Magnetic moments of Nd2CrSbO6 (I4mm)

The starting structure is that of Sr2MnSbO6 (I4mm), with Sr replaced by Nd, and Mn replaced by Cr.

VASP relaxed the atoms and the lattice in PBE+U, with PBE PAW potentials (O, Cr_pv, Sb, Nd_3), a 520 eV cutoff, Gaussian smearing of 0.05 eV, U = 3.7 eV on Cr d and 6×6×6 k-points along the computed cell's own vectors. r2SCAN was run once at that geometry, with no U, from the same starting spins. Its potential for Cr has the 3p shell in the core. The spins are collinear and spin–orbit coupling is left out, so no moment has an orbital part. An atom's moment is the part within a sphere round it, so the atoms' moments needn't add up to the cell's. In a test, such moments on V to Ni lay typically 0.2 to 0.4 μB from measured ordered moments. In a test, a search of spin orders like the one below ended with antiparallel spins for three in four known antiferromagnets, and with parallel ones for seven in eight ferromagnets.

Computing times, on virtual CPUs of a shared Intel Xeon server
Method | k-points | Work | Runs | Total CPU time
PBE+U (VASP) | 6×6×6 | 1 cell of 10 atoms, relaxed | 6 | 65 min
r2SCAN (VASP) | 6×6×6 | 1 cell of 10 atoms, fixed geometry | 1 | 16 min
A total includes any relaxation, mostly from another method's geometry, and further runs for band edges, spin states, other properties or references, whose cells and meshes can differ.

A machine-learned potential finds that the relaxed structure, once disturbed, distorts and gains about 109 meV per atom or more. The atoms moved far, or the cell changed much in shape, as it relaxed. So its bonds may not be those of the starting structure. The 4f electrons of Nd are frozen in the core, as in Nd³⁺, so no computed moment includes theirs. By Hund's rules the free ion has 3.27 μB, from spin and orbit together, and a crystal's field can lower that. The PBE+U formation energy is against the pure elements, each relaxed by the same method but with no U on Cr. It includes the fitted corrections of Wang et al. (2021) that the Materials Project uses: −0.687 eV for each O and −1.999 eV for each Cr. In a test on known compounds, such values lay typically 0.05 eV per atom from measured enthalpies, and over 0.18 in one case of ten. It doesn't show whether the crystal is stable against other compounds.

Net spin moment of the 10-atom cell, without the 4f electrons of Nd: PBE+U gives 3.00 μB, r2SCAN gives 3.00 μB
Formation energy: PBE+U gives −2.684 eV/atom
Volume: PBE+U gives 15.05 Å³ per atom

In PBE+U the state given has parallel spins, and a gap at the computed k-points. Its spins started with sizes of 4 μB on Cr. The crystal was first relaxed from a start with parallel spins, and two other patterns of signs were then tried at that geometry. The first state is the one given. The nearest other had antiparallel spins that cancel, and lay 1 meV per atom of Cr above it. So small a difference leaves the true order open. The relaxation kept the symmetry of the atoms and their starting spins. Any distortions of under 0.02 Å were then averaged out.

The crystal is tetragonal (I4mm). Its 10-atom cell in POSCAR format:
Nd2CrSbO6
1.0
-2.6647 2.6647 5.2988
2.6647 -2.6647 5.2988
2.6647 2.6647 -5.2988
O Cr Sb Nd
6 1 1 2
Direct
0.561 0.561 0
0.5427 0.0623 0
0.0623 0.0623 0.5196
0.0623 0.5427 0
0.9584 0.9584 0
0.5427 0.5427 0.4804
0.7616 0.7616 0
0.209 0.209 0
0.9419 0.4419 0.5
0.4419 0.9419 0.5

Spin moments in μB, without the 4f electrons of Nd, in the same order of atoms:
PBE+U: 0.00 −0.01 −0.01 −0.01 −0.06 −0.01 2.95 0.01 0.01 0.01
r2SCAN: 0.02 0.00 0.00 0.00 −0.05 0.00 2.87 0.01 0.01 0.01